Relaxed structures: Ca2ZrPbO6

In Ca2ZrPbO6, a fraction x of the Ca atoms was replaced by Sr. Every composition used one cell of 10 atoms with 2 of these sites, and the atoms and the lattice relaxed.

Ca2ZrPbO6 (R3), relaxed in MS-PBEl (VASP):
{"group": "R3", "cell": {"a": 5.763, "c": 14.731}, "sites": [["Ca", "3a", 0, 0, 0.001], ["Ca", "3a", 0, 0, 0.5012], ["O", "9b", 0.0089, 0.6074, 0.5464], ["O", "9b", 0.0278, 0.4069, 0.0434], ["Pb", "3a", 0, 0, 0.7791], ["Zr", "3a", 0, 0, 0.2789]]}

Ca2ZrPbO6 (R3), relaxed in WC (SIESTA):
{"group": "R3", "cell": {"a": 5.721, "c": 14.593}, "sites": [["Ca", "3a", 0, 0, 0.4986], ["Ca", "3a", 0, 0, 0.9998], ["O", "9b", 0.0631, 0.7187, 0.7862], ["O", "9b", 0.0705, 0.3676, 0.2898], ["Pb", "3a", 0, 0, 0.2223], ["Zr", "3a", 0, 0, 0.7215]]}

SrCaZrPbO6 (R3), relaxed in MS-PBEl (VASP):
{"group": "R3", "cell": {"a": 5.866, "c": 14.58}, "sites": [["Ca", "3a", 0, 0, 0.5037], ["O", "9b", 0.0003, 0.5985, 0.5412], ["O", "9b", 0.0251, 0.4322, 0.0414], ["Pb", "3a", 0, 0, 0.7813], ["Sr", "3a", 0, 0, 0.0185], ["Zr", "3a", 0, 0, 0.2787]]}

SrCaZrPbO6 (R3), relaxed in WC (SIESTA):
{"group": "R3", "cell": {"a": 5.832, "c": 14.428}, "sites": [["Ca", "3a", 0, 0, 0.497], ["O", "9b", 0.0628, 0.7281, 0.7915], ["O", "9b", 0.0972, 0.3637, 0.2917], ["Pb", "3a", 0, 0, 0.2194], ["Sr", "3a", 0, 0, 0.9822], ["Zr", "3a", 0, 0, 0.7219]]}

Sr2ZrPbO6 (R3), relaxed in WC (SIESTA):
{"group": "R3", "cell": {"a": 5.918, "c": 14.3}, "sites": [["O", "9b", 0.0181, 0.4287, 0.0356], ["O", "9b", 0.089, 0.7534, 0.872], ["Pb", "3a", 0, 0, 0.7809], ["Sr", "3a", 0, 0, 0.0233], ["Sr", "3a", 0, 0, 0.5218], ["Zr", "3a", 0, 0, 0.2808]]}
